Relaxed structures: MnFe2Si

In MnFe2Si, one Mn atom in 8 was replaced by Be, Ca or Y. All runs used one cell of 32 atoms, in which the atoms and the lattice relaxed.

MnFe2Si (Fm-3m), spin-polarized, relaxed in SOGGA11 (VASP):
{"group": "Fm-3m", "cell": {"a": 5.674}, "sites": [["Fe", "8c", 0.25, 0.25, 0.25], ["Mn", "4a", 0, 0, 0], ["Si", "4b", 0, 0, 0.5]]}

Be substituting for Mn in MnFe2Si (Fm-3m), 1 in 8, spin-polarized, relaxed in r2SCAN (our DFT code):
{"group": "Fm-3m", "cell": {"a": 11.107}, "sites": [["Be", "4a", 0, 0, 0], ["Fe", "32f", 0.1223, 0.1223, 0.1223], ["Fe", "32f", 0.1231, 0.1231, 0.3769], ["Mn", "4b", 0, 0, 0.5], ["Mn", "24d", 0, 0.25, 0.25], ["Si", "8c", 0.25, 0.25, 0.25], ["Si", "24e", 0, 0, 0.248]]}

Be substituting for Mn in MnFe2Si (Fm-3m), 1 in 8, spin-polarized, relaxed in PBEsol (our DFT code):
{"group": "Fm-3m", "cell": {"a": 10.987}, "sites": [["Be", "4a", 0, 0, 0], ["Fe", "32f", 0.1237, 0.1237, 0.1237], ["Fe", "32f", 0.1253, 0.1253, 0.3747], ["Mn", "4b", 0, 0, 0.5], ["Mn", "24d", 0, 0.25, 0.25], ["Si", "8c", 0.25, 0.25, 0.25], ["Si", "24e", 0, 0, 0.2495]]}

Be substituting for Mn in MnFe2Si (Fm-3m), 1 in 8, spin-polarized, relaxed in SOGGA11 (VASP):
{"group": "Fm-3m", "cell": {"a": 11.286}, "sites": [["Be", "4a", 0, 0, 0], ["Fe", "32f", 0.1234, 0.1234, 0.1234], ["Fe", "32f", 0.1252, 0.1252, 0.3748], ["Mn", "4b", 0, 0, 0.5], ["Mn", "24d", 0, 0.25, 0.25], ["Si", "8c", 0.25, 0.25, 0.25], ["Si", "24e", 0, 0, 0.2493]]}

Ca substituting for Mn in MnFe2Si (Fm-3m), 1 in 8, spin-polarized, relaxed in r2SCAN (our DFT code) (doubtful):
{"group": "Fm-3m", "cell": {"a": 11.235}, "sites": [["Ca", "4a", 0, 0, 0], ["Fe", "32f", 0.127, 0.127, 0.373], ["Fe", "32f", 0.1308, 0.1308, 0.1308], ["Mn", "4b", 0, 0, 0.5], ["Mn", "24d", 0, 0.25, 0.25], ["Si", "8c", 0.25, 0.25, 0.25], ["Si", "24e", 0, 0, 0.2572]]}

Ca substituting for Mn in MnFe2Si (Fm-3m), 1 in 8, spin-polarized, relaxed in PBEsol (our DFT code):
{"group": "Fm-3m", "cell": {"a": 11.129}, "sites": [["Ca", "4a", 0, 0, 0], ["Fe", "32f", 0.1259, 0.1259, 0.3741], ["Fe", "32f", 0.1312, 0.1312, 0.1312], ["Mn", "4b", 0, 0, 0.5], ["Mn", "24d", 0, 0.25, 0.25], ["Si", "8c", 0.25, 0.25, 0.25], ["Si", "24e", 0, 0, 0.2546]]}

Ca substituting for Mn in MnFe2Si (Fm-3m), 1 in 8, spin-polarized, relaxed in SOGGA11 (VASP):
{"group": "Fm-3m", "cell": {"a": 11.458}, "sites": [["Ca", "4a", 0, 0, 0], ["Fe", "32f", 0.1259, 0.1259, 0.3741], ["Fe", "32f", 0.1322, 0.1322, 0.1322], ["Mn", "4b", 0, 0, 0.5], ["Mn", "24d", 0, 0.25, 0.25], ["Si", "8c", 0.25, 0.25, 0.25], ["Si", "24e", 0, 0, 0.2553]]}

Y substituting for Mn in MnFe2Si (Fm-3m), 1 in 8, spin-polarized, relaxed in PBEsol (our DFT code):
{"group": "Fm-3m", "cell": {"a": 11.16}, "sites": [["Fe", "32f", 0.1261, 0.1261, 0.3739], ["Fe", "32f", 0.1317, 0.1317, 0.1317], ["Mn", "4b", 0, 0, 0.5], ["Mn", "24d", 0, 0.25, 0.25], ["Si", "8c", 0.25, 0.25, 0.25], ["Si", "24e", 0, 0, 0.2565], ["Y", "4a", 0, 0, 0]]}

Y substituting for Mn in MnFe2Si (Fm-3m), 1 in 8, spin-polarized, relaxed in SOGGA11 (VASP):
{"group": "Fm-3m", "cell": {"a": 11.47}, "sites": [["Fe", "32f", 0.126, 0.126, 0.374], ["Fe", "32f", 0.1317, 0.1317, 0.1317], ["Mn", "4b", 0, 0, 0.5], ["Mn", "24d", 0, 0.25, 0.25], ["Si", "8c", 0.25, 0.25, 0.25], ["Si", "24e", 0, 0, 0.2566], ["Y", "4a", 0, 0, 0]]}

Y substituting for Mn in MnFe2Si (Fm-3m), 1 in 8, spin-polarized, relaxed in r2SCAN (our DFT code, second run):
{"group": "Fm-3m", "cell": {"a": 11.389}, "sites": [["Fe", "32f", 0.1271, 0.1271, 0.3729], ["Fe", "32f", 0.1322, 0.1322, 0.1322], ["Mn", "4b", 0, 0, 0.5], ["Mn", "24d", 0, 0.25, 0.25], ["Si", "8c", 0.25, 0.25, 0.25], ["Si", "24e", 0, 0, 0.2591], ["Y", "4a", 0, 0, 0]]}
